Relaxed structures: ZrTa2C2

In ZrTa2C2, every Ta atom was replaced by V, Mo or Hf. Each began in the structure of ZrTa2C2, and the atoms and the lattice relaxed within its symmetry.

ZrTa2C2 (Immm), relaxed in r2SCAN (our DFT code):
{"group": "Immm", "cell": {"a": 3.236, "b": 4.338, "c": 9.935}, "sites": [["C", "4j", 0, 0.5, 0.3306], ["Ta", "4i", 0, 0, 0.3154], ["Zr", "2a", 0, 0, 0]]}

ZrTa2C2 (Immm), relaxed in PBEsol (our DFT code):
{"group": "Immm", "cell": {"a": 3.213, "b": 4.326, "c": 9.838}, "sites": [["C", "4j", 0, 0.5, 0.3308], ["Ta", "4i", 0, 0, 0.3162], ["Zr", "2a", 0, 0, 0]]}

ZrTa2C2 (Immm), relaxed in SG4 (VASP):
{"group": "Immm", "cell": {"a": 3.213, "b": 4.329, "c": 9.837}, "sites": [["C", "4j", 0, 0.5, 0.331], ["Ta", "4i", 0, 0, 0.3163], ["Zr", "2a", 0, 0, 0]]}

ZrTa2C2 (Immm), relaxed in r2SCAN+D3(BJ) (our DFT code):
{"group": "Immm", "cell": {"a": 3.224, "b": 4.327, "c": 9.884}, "sites": [["C", "4j", 0, 0.5, 0.3305], ["Ta", "4i", 0, 0, 0.3163], ["Zr", "2a", 0, 0, 0]]}

ZrTa2C2 (Immm), relaxed in HISS (our DFT code):
{"group": "Immm", "cell": {"a": 3.225, "b": 4.311, "c": 9.881}, "sites": [["C", "4j", 0, 0.5, 0.3312], ["Ta", "4i", 0, 0, 0.3143], ["Zr", "2a", 0, 0, 0]]}

ZrTa2C2 (Immm), relaxed in HSE06 (our DFT code):
{"group": "Immm", "cell": {"a": 3.23, "b": 4.327, "c": 9.901}, "sites": [["C", "4j", 0, 0.5, 0.3313], ["Ta", "4i", 0, 0, 0.3145], ["Zr", "2a", 0, 0, 0]]}

ZrV2C2 (Immm), relaxed in r2SCAN+D3(BJ) (our DFT code):
{"group": "Immm", "cell": {"a": 3.101, "b": 3.983, "c": 9.836}, "sites": [["C", "4j", 0, 0.5, 0.3287], ["V", "4i", 0, 0, 0.3041], ["Zr", "2a", 0, 0, 0]]}

ZrMo2C2 (Immm), relaxed in r2SCAN+D3(BJ) (our DFT code):
{"group": "Immm", "cell": {"a": 3.144, "b": 4.187, "c": 10.047}, "sites": [["C", "4j", 0, 0.5, 0.3348], ["Mo", "4i", 0, 0, 0.3059], ["Zr", "2a", 0, 0, 0]]}

ZrHf2C2 (Immm), relaxed in PBEsol (our DFT code):
{"group": "Immm", "cell": {"a": 3.297, "b": 4.578, "c": 9.845}, "sites": [["C", "4j", 0, 0.5, 0.3308], ["Hf", "4i", 0, 0, 0.3218], ["Zr", "2a", 0, 0, 0]]}

ZrHf2C2 (Immm), relaxed in SG4 (VASP):
{"group": "Immm", "cell": {"a": 3.296, "b": 4.575, "c": 9.847}, "sites": [["C", "4j", 0, 0.5, 0.3309], ["Hf", "4i", 0, 0, 0.3216], ["Zr", "2a", 0, 0, 0]]}

ZrHf2C2 (Immm), relaxed in r2SCAN+D3(BJ) (our DFT code):
{"group": "Immm", "cell": {"a": 3.313, "b": 4.59, "c": 9.9}, "sites": [["C", "4j", 0, 0.5, 0.3305], ["Hf", "4i", 0, 0, 0.3213], ["Zr", "2a", 0, 0, 0]]}

ZrHf2C2 (Immm), relaxed in HISS (our DFT code):
{"group": "Immm", "cell": {"a": 3.31, "b": 4.595, "c": 9.919}, "sites": [["C", "4j", 0, 0.5, 0.3317], ["Hf", "4i", 0, 0, 0.3199], ["Zr", "2a", 0, 0, 0]]}

ZrHf2C2 (Immm), relaxed in HSE06 (our DFT code):
{"group": "Immm", "cell": {"a": 3.316, "b": 4.607, "c": 9.925}, "sites": [["C", "4j", 0, 0.5, 0.3315], ["Hf", "4i", 0, 0, 0.3204], ["Zr", "2a", 0, 0, 0]]}

ZrV2C2 (Immm), held on the lattice of ZrTa2C2, relaxed in r2SCAN (our DFT code):
{"group": "Immm", "cell": {"a": 3.236, "b": 4.338, "c": 9.935}, "sites": [["C", "4j", 0, 0.5, 0.3281], ["V", "4i", 0, 0, 0.2972], ["Zr", "2a", 0, 0, 0]]}

ZrV2C2 (Immm), held on the lattice of ZrTa2C2, relaxed in PBEsol (our DFT code):
{"group": "Immm", "cell": {"a": 3.213, "b": 4.326, "c": 9.838}, "sites": [["C", "4j", 0, 0.5, 0.328], ["V", "4i", 0, 0, 0.2988], ["Zr", "2a", 0, 0, 0]]}

ZrV2C2 (Immm), held on the lattice of ZrTa2C2, relaxed in r2SCAN+D3(BJ) (our DFT code):
{"group": "Immm", "cell": {"a": 3.224, "b": 4.327, "c": 9.885}, "sites": [["C", "4j", 0, 0.5, 0.3278], ["V", "4i", 0, 0, 0.2984], ["Zr", "2a", 0, 0, 0]]}

ZrV2C2 (Immm), held on the lattice of ZrTa2C2, relaxed in HSE06 (our DFT code):
{"group": "Immm", "cell": {"a": 3.23, "b": 4.327, "c": 9.901}, "sites": [["C", "4j", 0, 0.5, 0.327], ["V", "4i", 0, 0, 0.2966], ["Zr", "2a", 0, 0, 0]]}
